Computed properties of Nb2S3 (P21/m)

This crystal was modelled from Nb2Se3 (P21/m) by replacing Se by S.

Method
Our DFT code relaxed the cell in r2SCAN, with our DFT code's soft PAW datasets, plane waves to 500 eV, Gaussian smearing of 0.1 eV. That geometry also served for the hybrid HSEsol+SOC (our DFT code). A copy was also relaxed with the hybrid HSE06 (our DFT code) and PBEsol (our DFT code).

Computing times, on virtual CPUs of a shared AMD EPYC server
Method | k-points | One run
r2SCAN (our DFT code) | 5×9×3 | 41 s on 1 CPU
r2SCAN (VASP) | 5×9×3 | not given
PBEsol (our DFT code) | 5×9×3 | 23 s on 1 CPU
r2SCAN+D3(BJ) (our DFT code) | 5×9×3 | 46 s on 1 CPU
TASK (VASP) | 5×9×3 | not given
HSEsol+SOC (our DFT code) | 5×9×3 | 2.1 min on 12 CPUs
HSE06 (our DFT code) | 5×9×3 | 46 s on 4 CPUs
One run is the wall time to compute the 10-atom cell from scratch, at fixed geometry with those k-points, plus any analysis of its bands, orbitals and charges, which differs between methods.

The formation energy's elemental references include the S8 molecule. HSE06 tends to make a metal's bands too wide and its moments too large, so a GGA is often nearer to measurement. HSEsol+SOC tends to make a metal's bands too wide and its moments too large, so a GGA is often nearer to measurement. HSEsol is HSE06's screened hybrid on PBEsol in place of PBE. The density of states is a broadened average over interpolated bands, and can be 20% or more from the value at the Fermi level itself. A review of the runs doubts the density of states, as the cell's symmetry or starting geometry may have kept it from a lower structure.

Properties
Property | r2SCAN | HSE06 | PBEsol | HSEsol+SOC
Formation energy (eV/atom) | −1.286 | −1.234 | −1.214 | n/a
Volume per atom (Å³) | 18.20 | 17.80 | 17.27 | n/a
Density of states within 0.4 eV of E_F (states/eV per atom) | 0.46 | 0.33 | 0.46 | 0.34

It has no band gap in r2SCAN, and the states at the Fermi level are mainly Nb d. It has none in HSEsol+SOC or HSE06 either. The tight-binding model GFN1-xTB disagrees on the density of states within 0.4 eV of E_F, giving 1.01 states/eV per atom.

Stability
At 0 K, the machine-learned potential PET-MAD-S 1.6 finds it unstable, with imaginary vibration in a supercell of 80 atoms (down to 87i cm⁻¹).

Structure
data_Nb2S3
_symmetry_space_group_name_H-M 'P21/m'
_symmetry_Int_Tables_number 11
_cell_length_a 6.227
_cell_length_b 3.374
_cell_length_c 8.879
_cell_angle_alpha 90
_cell_angle_beta 102.69
_cell_angle_gamma 90
loop_
_atom_site_label
_atom_site_fract_x
_atom_site_fract_y
_atom_site_fract_z
S1 0.4782 0.25 0.697
S2 0.2622 0.25 0.9864
S3 0.0371 0.25 0.3433
Nb1 0.1205 0.75 0.1364
Nb2 0.6856 0.25 0.4921